Relaxed structures: SrAl2O4

In SrAl2O4, every Al atom was replaced by Sc or In. Each began in the structure of SrAl2O4, and the atoms and the lattice relaxed within its symmetry.

SrAl2O4 (Ama2), relaxed in PBEsol (GPAW):
{"group": "Ama2", "cell": {"a": 8.488, "b": 8.859, "c": 5.153}, "sites": [["Al", "8c", 0.0535, 0.3248, 0.0341], ["O", "4a", 0, 0, 0.672], ["O", "4b", 0.25, 0.2926, 0.1323], ["O", "8c", 0.048, 0.3244, 0.6906], ["Sr", "4b", 0.25, 0.4946, 0.4967]]}

SrSc2O4 (Ama2), relaxed in PBEsol (GPAW):
{"group": "Ama2", "cell": {"a": 8.693, "b": 9.438, "c": 5.714}, "sites": [["O", "4a", 0, 0, 0.694], ["O", "4b", 0.25, 0.2817, 0.1587], ["O", "8c", 0.0655, 0.3323, 0.6828], ["Sc", "8c", 0.0466, 0.3216, 0.0277], ["Sr", "4b", 0.25, 0.4783, 0.4764]]}

SrSc2O4 (Ama2), relaxed in r2SCAN (VASP):
{"group": "Ama2", "cell": {"a": 8.766, "b": 9.484, "c": 5.756}, "sites": [["O", "4a", 0, 0, 0.6936], ["O", "4b", 0.25, 0.2796, 0.1567], ["O", "8c", 0.0656, 0.3325, 0.6832], ["Sc", "8c", 0.0468, 0.3213, 0.0277], ["Sr", "4b", 0.25, 0.4799, 0.4781]]}

SrIn2O4 (Ama2), unstable to distortion according to a learned potential, relaxed in HSE06 (VASP):
{"group": "Ama2", "cell": {"a": 9.033, "b": 9.369, "c": 5.877}, "sites": [["In", "8c", 0.0492, 0.3186, 0.0228], ["O", "4a", 0, 0, 0.7058], ["O", "4b", 0.25, 0.2566, 0.1594], ["O", "8c", 0.0716, 0.3373, 0.6815], ["Sr", "4b", 0.25, 0.4804, 0.4766]]}

SrIn2O4 (Ama2), unstable to distortion according to a learned potential, relaxed in PBEsol (GPAW):
{"group": "Ama2", "cell": {"a": 8.901, "b": 9.32, "c": 5.847}, "sites": [["In", "8c", 0.0478, 0.3189, 0.0213], ["O", "4a", 0, 0, 0.7117], ["O", "4b", 0.25, 0.2534, 0.1629], ["O", "8c", 0.0723, 0.3408, 0.679], ["Sr", "4b", 0.25, 0.4864, 0.4752]]}
